Relaxed structures: CuAlAsI

Sheets with different numbers of (0001) layers were taken from layered CuAlAsI, stacked as in the bulk. Indices refer to the conventional cell of the ordered crystal (R3m). Each sheet stands free in vacuum, and its atoms and in-plane lattice relaxed.

A sheet of CuAlAsI (R3m), 1 layer, relaxed in PBE+D3(BJ) (GPAW):
4
Lattice="3.8804 0 0 -1.9402 3.3606 0 0 0 17.1862" pbc="T T F"
I 0 2.24 6.49
Al 0 0 8.315
Cu 1.94 1.12 9.824
As 0 0 10.664

A sheet of CuAlAsI (R3m), 2 layers, relaxed in PBE+D3(BJ) (GPAW):
8
Lattice="3.8751 0 0 -1.9376 3.356 0 0 0 24.2191" pbc="T T F"
I 0 2.237 6.504
Al 0 0 8.344
Cu 1.938 1.119 9.839
As 0 0 10.723
I 1.938 1.119 13.525
Al 0 2.237 15.293
Cu 0 0 16.845
As 0 2.237 17.645

A sheet of CuAlAsI (R3m), 4 layers, relaxed in PBE+D3(BJ) (GPAW):
16
Lattice="3.8713 0 0 -1.9356 3.3526 0 0 0 38.285" pbc="T T F"
I 0 2.235 6.526
Al 0 0 8.367
Cu 1.936 1.118 9.861
As 0 0 10.742
I 1.936 1.118 13.543
Al 0 2.235 15.327
Cu 0 0 16.852
As 0 2.235 17.697
I 0 0 20.572
Al 1.936 1.118 22.365
Cu 0 2.235 23.878
As 1.936 1.118 24.742
I 0 2.235 27.57
Al 0 0 29.339
Cu 1.936 1.118 30.888
As 0 0 31.692
